Ba4HgCdSn2 (R-3m)

The starting structure is that of Ba2HgPb (Fm-3m), with half of the Hg replaced by Cd and Pb replaced by Sn in one ordered arrangement.

We optimised the atoms and lattice with plane-wave PBE, keeping the symmetry. For comparison we relaxed it with the machine-learned potential PET-MAD-S 1.6 and r2SCAN+rVV10.

Computing times, on virtual CPUs of a shared Intel Xeon (Granite Rapids) server
Method | k-points | One run
PBE | 5×5×5 | 24 s on 1 CPU
r2SCAN+rVV10 | 5×5×5 | 29 s on 2 CPUs
PET-MAD-S 1.6 | n/a | under 1 s on 1 CPU
One run is the wall time to compute the 8-atom cell from scratch, at fixed geometry with those k-points, plus any analysis of its bands, orbitals and charges, which differs between methods.

The crystal is trigonal (R-3m). Its primitive cell in extended XYZ format, in Å:
8
Lattice="6 0 0 -3 -5.1962 0 0 3.4641 -9.8023" pbc="T T T"
Cd 0 0 0
Sn 3 -1.732 -2.431
Sn 0 0 -7.371
Ba 0 -3.464 -1.243
Ba 3 1.732 -8.56
Ba 3 -1.732 -6.107
Ba 0 0 -3.695
Hg 3 1.732 -4.901

At 0 K, PBE finds no imaginary vibration at the zone centre, though PET-MAD-S 1.6 finds it unstable, with imaginary vibration in a supercell of 32 atoms (down to 28i cm⁻¹).

Property | Method and value
Formation energy (eV/atom) | PBE gives −0.603, PET-MAD-S 1.6 gives −0.694, r2SCAN+rVV10 gives −0.701
Volume per atom (Å³) | PBE gives 38.20, PET-MAD-S 1.6 gives 37.70, r2SCAN+rVV10 gives 36.88
Bulk modulus (GPa) | PBE gives 25, PET-MAD-S 1.6 gives 29, r2SCAN+rVV10 gives 29
Highest TO phonon at Γ (cm⁻¹) | PBE gives 90, PET-MAD-S 1.6 gives 98, r2SCAN+rVV10 gives 98

It has no band gap in PBE.